Relaxed structures: TiTaN2

Hydrostatic pressure was applied to TiTaN2. The atoms and the lattice relaxed at each pressure.

TiTaN2 (P-6m2), at 2 GPa, relaxed in LDA (VASP):
{"group": "P-6m2", "cell": {"a": 2.914, "c": 5.268}, "sites": [["N", "2i", "2/3", "1/3", 0.2543], ["Ta", "1c", "1/3", "2/3", 0], ["Ti", "1b", 0, 0, 0.5]]}

TiTaN2 (P-6m2), at 4 GPa, relaxed in LDA (VASP):
{"group": "P-6m2", "cell": {"a": 2.909, "c": 5.259}, "sites": [["N", "2i", "2/3", "1/3", 0.2545], ["Ta", "1c", "1/3", "2/3", 0], ["Ti", "1b", 0, 0, 0.5]]}

TiTaN2 (P-6m2), at 8 GPa, relaxed in LDA (VASP):
{"group": "P-6m2", "cell": {"a": 2.898, "c": 5.24}, "sites": [["N", "2i", "2/3", "1/3", 0.2549], ["Ta", "1c", "1/3", "2/3", 0], ["Ti", "1b", 0, 0, 0.5]]}
